Relaxed structures: Y2Si2O7

A uniaxial stress strained Y2Si2O7 along [001]. Positive strain is tensile. The atoms and the rest of the lattice relaxed, so that the only stress is the imposed one.

Y2Si2O7 (P-1), relaxed in r2SCAN:
{"group": "P-1", "cell": {"a": 6.608, "b": 6.637, "c": 12.031, "alpha": 94.32, "beta": 91.03, "gamma": 91.84}, "sites": [["O", "2i", 0.0001, 0.333, 0.9183], ["O", "2i", 0.0026, 0.9858, 0.8145], ["O", "2i", 0.0372, 0.2284, 0.5753], ["O", "2i", 0.0739, 0.4175, 0.3122], ["O", "2i", 0.2274, 0.9042, 0.6233], ["O", "2i", 0.2318, 0.0842, 0.0041], ["O", "2i", 0.2863, 0.574, 0.4897], ["O", "2i", 0.288, 0.781, 0.3135], ["O", "2i", 0.3003, 0.7059, 0.9057], ["O", "2i", 0.3478, 0.212, 0.8141], ["O", "2i", 0.3548, 0.488, 0.1261], ["O", "2i", 0.3823, 0.1373, 0.2115], ["O", "2i", 0.4019, 0.5691, 0.6947], ["O", "2i", 0.4142, 0.1731, 0.447], ["Si", "2i", 0.1442, 0.6261, 0.3809], ["Si", "2i", 0.1549, 0.1486, 0.8844], ["Si", "2i", 0.3775, 0.7251, 0.5947], ["Si", "2i", 0.4882, 0.666, 0.8247], ["Y", "2i", 0.0496, 0.328, 0.1155], ["Y", "2i", 0.1168, 0.0909, 0.3584], ["Y", "2i", 0.3278, 0.8264, 0.1086], ["Y", "2i", 0.3693, 0.219, 0.6332]]}

Y2Si2O7 (P-1), relaxed in PBEsol:
{"group": "P-1", "cell": {"a": 6.589, "b": 6.615, "c": 11.995, "alpha": 94.48, "beta": 91.03, "gamma": 91.82}, "sites": [["O", "2i", 0.001, 0.9862, 0.8142], ["O", "2i", 0.0012, 0.3349, 0.9185], ["O", "2i", 0.0393, 0.2258, 0.575], ["O", "2i", 0.0715, 0.4162, 0.3109], ["O", "2i", 0.2261, 0.9033, 0.6247], ["O", "2i", 0.2308, 0.0845, 0.0063], ["O", "2i", 0.2866, 0.5716, 0.4889], ["O", "2i", 0.287, 0.7831, 0.3127], ["O", "2i", 0.2997, 0.7081, 0.9067], ["O", "2i", 0.3525, 0.4893, 0.125], ["O", "2i", 0.3525, 0.21, 0.8147], ["O", "2i", 0.3808, 0.138, 0.2133], ["O", "2i", 0.4018, 0.5639, 0.6948], ["O", "2i", 0.414, 0.1708, 0.4473], ["Si", "2i", 0.1425, 0.6264, 0.3803], ["Si", "2i", 0.1567, 0.1482, 0.8849], ["Si", "2i", 0.3781, 0.7233, 0.5952], ["Si", "2i", 0.489, 0.6651, 0.8254], ["Y", "2i", 0.0491, 0.3275, 0.1154], ["Y", "2i", 0.1168, 0.0916, 0.3585], ["Y", "2i", 0.3231, 0.8274, 0.1099], ["Y", "2i", 0.3715, 0.2143, 0.6335]]}

Y2Si2O7 (P-1), -1% uniaxial strain along [001], relaxed in r2SCAN:
{"group": "P-1", "cell": {"a": 6.634, "b": 6.645, "c": 11.911, "alpha": 94.09, "beta": 91.05, "gamma": 91.89}, "sites": [["O", "2i", 0.0016, 0.3344, 0.9169], ["O", "2i", 0.0054, 0.9871, 0.8123], ["O", "2i", 0.036, 0.2305, 0.5744], ["O", "2i", 0.0732, 0.4157, 0.3134], ["O", "2i", 0.2256, 0.0825, 0.0057], ["O", "2i", 0.2284, 0.9086, 0.6211], ["O", "2i", 0.286, 0.5722, 0.492], ["O", "2i", 0.289, 0.7785, 0.3143], ["O", "2i", 0.3038, 0.7093, 0.9084], ["O", "2i", 0.3501, 0.2132, 0.8157], ["O", "2i", 0.3519, 0.4846, 0.1249], ["O", "2i", 0.3813, 0.1345, 0.212], ["O", "2i", 0.4005, 0.573, 0.697], ["O", "2i", 0.414, 0.1746, 0.4475], ["Si", "2i", 0.1447, 0.6239, 0.3819], ["Si", "2i", 0.155, 0.1491, 0.8844], ["Si", "2i", 0.3774, 0.7286, 0.5955], ["Si", "2i", 0.491, 0.6696, 0.8267], ["Y", "2i", 0.0466, 0.3264, 0.116], ["Y", "2i", 0.1168, 0.0887, 0.3607], ["Y", "2i", 0.3255, 0.8242, 0.1095], ["Y", "2i", 0.367, 0.2265, 0.6334]]}

Y2Si2O7 (P-1), -1% uniaxial strain along [001], relaxed in PBEsol:
{"group": "P-1", "cell": {"a": 6.615, "b": 6.624, "c": 11.874, "alpha": 94.16, "beta": 91.09, "gamma": 91.9}, "sites": [["O", "2i", 0.0025, 0.3363, 0.917], ["O", "2i", 0.0038, 0.9876, 0.8121], ["O", "2i", 0.0374, 0.2287, 0.5743], ["O", "2i", 0.0716, 0.4135, 0.3124], ["O", "2i", 0.2251, 0.0833, 0.0078], ["O", "2i", 0.2272, 0.9092, 0.6219], ["O", "2i", 0.2865, 0.5696, 0.4918], ["O", "2i", 0.2889, 0.7798, 0.3137], ["O", "2i", 0.3032, 0.7118, 0.9098], ["O", "2i", 0.3497, 0.4855, 0.1237], ["O", "2i", 0.3543, 0.2118, 0.8161], ["O", "2i", 0.3803, 0.1344, 0.2138], ["O", "2i", 0.3996, 0.5693, 0.6976], ["O", "2i", 0.4131, 0.1726, 0.4479], ["Si", "2i", 0.1438, 0.6233, 0.3816], ["Si", "2i", 0.1568, 0.1491, 0.8848], ["Si", "2i", 0.378, 0.728, 0.5962], ["Si", "2i", 0.4918, 0.6695, 0.8277], ["Y", "2i", 0.0461, 0.3258, 0.116], ["Y", "2i", 0.1168, 0.0883, 0.3608], ["Y", "2i", 0.3215, 0.825, 0.1108], ["Y", "2i", 0.3681, 0.2243, 0.6335]]}

Y2Si2O7 (P-1), -0.5% uniaxial strain along [001], relaxed in r2SCAN:
{"group": "P-1", "cell": {"a": 6.62, "b": 6.642, "c": 11.971, "alpha": 94.28, "beta": 91.01, "gamma": 91.85}, "sites": [["O", "2i", 0.0009, 0.3334, 0.9177], ["O", "2i", 0.0039, 0.986, 0.8136], ["O", "2i", 0.0371, 0.2289, 0.5744], ["O", "2i", 0.073, 0.4173, 0.3127], ["O", "2i", 0.228, 0.9059, 0.6226], ["O", "2i", 0.2292, 0.0836, 0.0049], ["O", "2i", 0.2863, 0.5735, 0.4905], ["O", "2i", 0.2878, 0.7805, 0.3138], ["O", "2i", 0.3019, 0.7073, 0.907], ["O", "2i", 0.349, 0.2122, 0.8148], ["O", "2i", 0.3535, 0.4868, 0.1256], ["O", "2i", 0.3818, 0.1365, 0.2118], ["O", "2i", 0.4014, 0.5702, 0.6957], ["O", "2i", 0.4141, 0.1737, 0.4471], ["Si", "2i", 0.144, 0.6257, 0.3814], ["Si", "2i", 0.155, 0.1486, 0.8844], ["Si", "2i", 0.3776, 0.7264, 0.5952], ["Si", "2i", 0.4896, 0.6673, 0.8256], ["Y", "2i", 0.0482, 0.3276, 0.1158], ["Y", "2i", 0.1165, 0.0906, 0.3595], ["Y", "2i", 0.3266, 0.8257, 0.109], ["Y", "2i", 0.3689, 0.2215, 0.6333]]}

Y2Si2O7 (P-1), -0.5% uniaxial strain along [001], relaxed in PBEsol:
{"group": "P-1", "cell": {"a": 6.601, "b": 6.62, "c": 11.934, "alpha": 94.4, "beta": 91.02, "gamma": 91.85}, "sites": [["O", "2i", 0.0019, 0.3353, 0.9179], ["O", "2i", 0.0023, 0.9865, 0.8133], ["O", "2i", 0.0389, 0.2266, 0.5742], ["O", "2i", 0.071, 0.4155, 0.3116], ["O", "2i", 0.2267, 0.9055, 0.6238], ["O", "2i", 0.2284, 0.0841, 0.007], ["O", "2i", 0.2867, 0.571, 0.4899], ["O", "2i", 0.2872, 0.7822, 0.3131], ["O", "2i", 0.3013, 0.7095, 0.9082], ["O", "2i", 0.3512, 0.4879, 0.1244], ["O", "2i", 0.3535, 0.2106, 0.8154], ["O", "2i", 0.3805, 0.1368, 0.2135], ["O", "2i", 0.4011, 0.5657, 0.6959], ["O", "2i", 0.4137, 0.1714, 0.4474], ["Si", "2i", 0.1426, 0.6256, 0.381], ["Si", "2i", 0.1568, 0.1484, 0.8848], ["Si", "2i", 0.3782, 0.725, 0.5958], ["Si", "2i", 0.4904, 0.6667, 0.8264], ["Y", "2i", 0.0477, 0.327, 0.1157], ["Y", "2i", 0.1165, 0.0908, 0.3597], ["Y", "2i", 0.3223, 0.8265, 0.1102], ["Y", "2i", 0.3707, 0.2178, 0.6336]]}

Y2Si2O7 (P-1), +0.5% uniaxial strain along [001], relaxed in r2SCAN:
{"group": "P-1", "cell": {"a": 6.594, "b": 6.633, "c": 12.091, "alpha": 94.4, "beta": 91.03, "gamma": 91.8}, "sites": [["O", "2i", 0.0006, 0.6677, 0.0809], ["O", "2i", 0.0011, 0.9853, 0.8156], ["O", "2i", 0.0377, 0.2276, 0.576], ["O", "2i", 0.0744, 0.4184, 0.3115], ["O", "2i", 0.2266, 0.9021, 0.6241], ["O", "2i", 0.2351, 0.0849, 0.0033], ["O", "2i", 0.2865, 0.5748, 0.4887], ["O", "2i", 0.2877, 0.7822, 0.3132], ["O", "2i", 0.2984, 0.7042, 0.9042], ["O", "2i", 0.3466, 0.2113, 0.8132], ["O", "2i", 0.3563, 0.4898, 0.1267], ["O", "2i", 0.3828, 0.1387, 0.2112], ["O", "2i", 0.4026, 0.5673, 0.6936], ["O", "2i", 0.4144, 0.1725, 0.4467], ["Si", "2i", 0.1441, 0.627, 0.3803], ["Si", "2i", 0.1548, 0.1484, 0.8844], ["Si", "2i", 0.3775, 0.7236, 0.5943], ["Si", "2i", 0.4867, 0.6641, 0.8237], ["Y", "2i", 0.0512, 0.3288, 0.1152], ["Y", "2i", 0.1171, 0.0917, 0.3572], ["Y", "2i", 0.329, 0.8276, 0.1083], ["Y", "2i", 0.37, 0.2158, 0.633]]}

Y2Si2O7 (P-1), +0.5% uniaxial strain along [001], relaxed in PBEsol:
{"group": "P-1", "cell": {"a": 6.576, "b": 6.611, "c": 12.054, "alpha": 94.51, "beta": 91.05, "gamma": 91.79}, "sites": [["O", "2i", 0.0005, 0.3343, 0.9192], ["O", "2i", 0.0005, 0.0141, 0.1847], ["O", "2i", 0.0395, 0.2254, 0.5762], ["O", "2i", 0.0725, 0.4165, 0.3102], ["O", "2i", 0.2253, 0.9014, 0.6252], ["O", "2i", 0.2336, 0.0852, 0.0055], ["O", "2i", 0.2868, 0.5722, 0.4879], ["O", "2i", 0.2872, 0.7838, 0.3123], ["O", "2i", 0.2978, 0.7066, 0.9053], ["O", "2i", 0.3513, 0.2094, 0.8139], ["O", "2i", 0.354, 0.4907, 0.1255], ["O", "2i", 0.3813, 0.139, 0.213], ["O", "2i", 0.4023, 0.5626, 0.6938], ["O", "2i", 0.4141, 0.1702, 0.447], ["Si", "2i", 0.1428, 0.6268, 0.3796], ["Si", "2i", 0.1566, 0.1481, 0.8849], ["Si", "2i", 0.378, 0.722, 0.5947], ["Si", "2i", 0.4875, 0.6636, 0.8244], ["Y", "2i", 0.0507, 0.328, 0.1151], ["Y", "2i", 0.1172, 0.0919, 0.3573], ["Y", "2i", 0.3243, 0.8283, 0.1096], ["Y", "2i", 0.3718, 0.2116, 0.6333]]}

Y2Si2O7 (P-1), +1% uniaxial strain along [001], relaxed in r2SCAN:
{"group": "P-1", "cell": {"a": 6.581, "b": 6.629, "c": 12.151, "alpha": 94.41, "beta": 91.06, "gamma": 91.78}, "sites": [["O", "2i", 0.0005, 0.0151, 0.1832], ["O", "2i", 0.0014, 0.6684, 0.0802], ["O", "2i", 0.0377, 0.2274, 0.5771], ["O", "2i", 0.0755, 0.4186, 0.3109], ["O", "2i", 0.2258, 0.9003, 0.6246], ["O", "2i", 0.2385, 0.0857, 0.0024], ["O", "2i", 0.2868, 0.5755, 0.4878], ["O", "2i", 0.2881, 0.7828, 0.3128], ["O", "2i", 0.2963, 0.7026, 0.9027], ["O", "2i", 0.3451, 0.2108, 0.8123], ["O", "2i", 0.3579, 0.4913, 0.1272], ["O", "2i", 0.3834, 0.1398, 0.2109], ["O", "2i", 0.403, 0.566, 0.6927], ["O", "2i", 0.4145, 0.1718, 0.4465], ["Si", "2i", 0.1445, 0.6273, 0.3796], ["Si", "2i", 0.1546, 0.1483, 0.8845], ["Si", "2i", 0.3773, 0.7225, 0.5938], ["Si", "2i", 0.4851, 0.6625, 0.8228], ["Y", "2i", 0.0529, 0.3294, 0.1148], ["Y", "2i", 0.1176, 0.0919, 0.3558], ["Y", "2i", 0.3305, 0.8287, 0.108], ["Y", "2i", 0.3702, 0.2134, 0.6328]]}

Y2Si2O7 (P-1), +1% uniaxial strain along [001], relaxed in PBEsol:
{"group": "P-1", "cell": {"a": 6.563, "b": 6.607, "c": 12.114, "alpha": 94.52, "beta": 91.09, "gamma": 91.77}, "sites": [["O", "2i", 0.0003, 0.6662, 0.0802], ["O", "2i", 0.002, 0.0143, 0.1837], ["O", "2i", 0.0395, 0.2252, 0.5775], ["O", "2i", 0.0736, 0.4167, 0.3095], ["O", "2i", 0.2244, 0.8996, 0.6256], ["O", "2i", 0.2367, 0.0858, 0.0047], ["O", "2i", 0.287, 0.5728, 0.487], ["O", "2i", 0.2877, 0.7843, 0.3117], ["O", "2i", 0.2958, 0.7051, 0.9038], ["O", "2i", 0.3499, 0.2088, 0.813], ["O", "2i", 0.3557, 0.4922, 0.126], ["O", "2i", 0.3818, 0.1401, 0.2127], ["O", "2i", 0.4027, 0.5614, 0.6928], ["O", "2i", 0.4142, 0.1696, 0.4468], ["Si", "2i", 0.1432, 0.6271, 0.3788], ["Si", "2i", 0.1564, 0.1481, 0.885], ["Si", "2i", 0.3778, 0.7208, 0.5941], ["Si", "2i", 0.4859, 0.662, 0.8234], ["Y", "2i", 0.0524, 0.3285, 0.1147], ["Y", "2i", 0.1178, 0.092, 0.3559], ["Y", "2i", 0.3256, 0.8293, 0.1095], ["Y", "2i", 0.3719, 0.2092, 0.6331]]}

Y2Si2O7 (P-1), +1% uniaxial strain along [001], other dimensions held, relaxed in r2SCAN:
{"group": "P-1", "cell": {"a": 6.608, "b": 6.638, "c": 12.151, "alpha": 94.4, "beta": 91.03, "gamma": 91.82}, "sites": [["O", "2i", 0.0003, 0.9852, 0.816], ["O", "2i", 0.0011, 0.6683, 0.0806], ["O", "2i", 0.0371, 0.2275, 0.5778], ["O", "2i", 0.0762, 0.4185, 0.3112], ["O", "2i", 0.2264, 0.9011, 0.6241], ["O", "2i", 0.2349, 0.0845, 0.0029], ["O", "2i", 0.2858, 0.5757, 0.4883], ["O", "2i", 0.289, 0.7825, 0.3132], ["O", "2i", 0.2976, 0.7029, 0.9028], ["O", "2i", 0.3455, 0.2106, 0.8132], ["O", "2i", 0.3569, 0.4902, 0.1275], ["O", "2i", 0.383, 0.1389, 0.2108], ["O", "2i", 0.4032, 0.5673, 0.6929], ["O", "2i", 0.4143, 0.1729, 0.4469], ["Si", "2i", 0.145, 0.6273, 0.3798], ["Si", "2i", 0.1543, 0.1481, 0.8846], ["Si", "2i", 0.3775, 0.7232, 0.5937], ["Si", "2i", 0.4861, 0.6634, 0.823], ["Y", "2i", 0.0518, 0.3289, 0.1149], ["Y", "2i", 0.1176, 0.0918, 0.3562], ["Y", "2i", 0.3294, 0.828, 0.1085], ["Y", "2i", 0.3691, 0.2146, 0.6333]]}

Y2Si2O7 (P-1), +1% uniaxial strain along [001], other dimensions held, relaxed in PBEsol:
{"group": "P-1", "cell": {"a": 6.589, "b": 6.615, "c": 12.114, "alpha": 94.5, "beta": 91.05, "gamma": 91.82}, "sites": [["O", "2i", 0, 0.6663, 0.0804], ["O", "2i", 0.0013, 0.0142, 0.1843], ["O", "2i", 0.039, 0.2253, 0.5781], ["O", "2i", 0.0743, 0.4166, 0.3098], ["O", "2i", 0.2249, 0.9002, 0.6251], ["O", "2i", 0.2336, 0.0847, 0.0051], ["O", "2i", 0.2861, 0.5731, 0.4875], ["O", "2i", 0.2885, 0.7843, 0.3121], ["O", "2i", 0.297, 0.7052, 0.9039], ["O", "2i", 0.3501, 0.2086, 0.8137], ["O", "2i", 0.3547, 0.4913, 0.1262], ["O", "2i", 0.3814, 0.1394, 0.2125], ["O", "2i", 0.4029, 0.5625, 0.693], ["O", "2i", 0.414, 0.1707, 0.4472], ["Si", "2i", 0.1436, 0.6272, 0.3789], ["Si", "2i", 0.1561, 0.1478, 0.8851], ["Si", "2i", 0.3779, 0.7215, 0.594], ["Si", "2i", 0.4868, 0.6627, 0.8236], ["Y", "2i", 0.0514, 0.3282, 0.1148], ["Y", "2i", 0.1178, 0.0921, 0.3562], ["Y", "2i", 0.3248, 0.8288, 0.1099], ["Y", "2i", 0.3709, 0.2103, 0.6336]]}
